Relaxed structures: HfZrN2

One point defect at a time was put into HfZrN2: N vacancy (next to 2 Hf and 4 Zr); Zr-on-Hf antisite. The perfect cell has 32 atoms. Its lattice was held, and the atoms relaxed.

A neutral N vacancy (next to 2 Hf and 4 Zr) in HfZrN2 (P4/mmm), 32-atom cell, relaxed in PBEsol (Quantum ESPRESSO):
{"group": "I4/mmm", "cell": {"a": 9.045, "c": 9.055}, "sites": [["Hf", "4d", 0, 0.5, 0.25], ["Hf", "4e", 0, 0, 0.2569], ["Hf", "8f", 0.25, 0.25, 0.25], ["N", "2b", 0, 0, 0.5], ["N", "4c", 0, 0.5, 0], ["N", "8h", 0.2496, 0.2496, 0.5], ["N", "16n", 0, 0.2511, 0.2513], ["Zr", "8i", 0, 0.2515, 0], ["Zr", "8j", 0, 0.2508, 0.5]]}

A neutral Zr-on-Hf antisite in HfZrN2 (P4/mmm), 32-atom cell, relaxed in PBEsol (Quantum ESPRESSO):
{"group": "I4/mmm", "cell": {"a": 9.045, "c": 9.055}, "sites": [["Hf", "2b", 0, 0, 0.5], ["Hf", "4c", 0, 0.5, 0], ["Hf", "8h", 0.2493, 0.2493, 0], ["N", "4d", 0, 0.5, 0.25], ["N", "4e", 0, 0, 0.254], ["N", "8f", 0.25, 0.25, 0.25], ["N", "8i", 0, 0.2538, 0], ["N", "8j", 0, 0.25, 0.5], ["Zr", "2a", 0, 0, 0], ["Zr", "16n", 0, 0.2492, 0.2493]]}
